Relaxed structures: AgCd2AlTe4

The Ag and Cd atoms of AgCd2AlTe4 were arranged in different patterns on the sites that they share. All patterns used one cell of 16 atoms with 6 of these sites, and the atoms and the lattice relaxed.

AgCd2AlTe4 (P1), relaxed in PBEsol:
16
Lattice="-4.4792 -0.0013 -6.3843 4.4822 -0.0008 -6.3864 -0.0005 -8.9821 -0.0014" pbc="T T T"
Te 0.097 -0.002 -11.213
Te 0.016 -4.459 -10.986
Al -2.272 -4.466 -9.483
Al 2.282 -4.454 -9.417
Te -2.216 -6.67 -8.055
Te 2.225 -6.681 -8.06
Te -2.179 -2.311 -8.032
Te 2.172 -2.279 -8.039
Cd 4.457 -6.706 -6.386
Ag 0.018 -2.345 -6.383
Cd 0.037 -6.731 -6.308
Te -0.094 -0.079 -4.892
Te -0.011 -4.454 -4.62
Cd 2.195 -0.037 -3.414
Ag -2.19 -0.001 -3.187
Cd -0.034 -2.235 -0.086

AgCd2AlTe4 (Pm), relaxed in r2SCAN:
{"group": "Pm", "cell": {"a": 6.495, "b": 4.501, "c": 9.047, "beta": 90.14}, "sites": [["Ag", "1a", 0.9915, 0, 0.2598], ["Al", "1b", 0.5169, 0.5, 0.4938], ["Cd", "1a", 0.0112, 0, 0.7411], ["Cd", "1b", 0.4847, 0.5, 0.008], ["Te", "1a", 0.2302, 0, 0.0047], ["Te", "1a", 0.281, 0, 0.4931], ["Te", "1b", 0.74, 0.5, 0.7386], ["Te", "1b", 0.7445, 0.5, 0.2608]]}

AgCd2AlTe4 (Pm), relaxed in PBEsol:
{"group": "Pm", "cell": {"a": 6.399, "b": 4.473, "c": 8.963, "beta": 90.08}, "sites": [["Ag", "1a", 0.9902, 0, 0.2602], ["Al", "1b", 0.5161, 0.5, 0.4931], ["Cd", "1a", 0.0115, 0, 0.7425], ["Cd", "1b", 0.4854, 0.5, 0.0069], ["Te", "1a", 0.2302, 0, 0.0071], ["Te", "1a", 0.2766, 0, 0.4916], ["Te", "1b", 0.7411, 0.5, 0.7401], ["Te", "1b", 0.749, 0.5, 0.2586]]}

AgCd2AlTe4 (Amm2), relaxed in PBEsol:
{"group": "Amm2", "cell": {"a": 8.97, "b": 8.933, "c": 12.799}, "sites": [["Ag", "4c", 0.2608, 0, 0.4947], ["Al", "4e", 0.5, 0.2408, 0.2422], ["Cd", "4c", 0.2549, 0, 0.0051], ["Cd", "4d", 0, 0.2383, 0.2566], ["Te", "2a", 0, 0, 0.3896], ["Te", "2a", 0, 0, 0.8795], ["Te", "2b", 0.5, 0, 0.364], ["Te", "2b", 0.5, 0, 0.8598], ["Te", "8f", 0.2595, 0.2412, 0.6275]]}
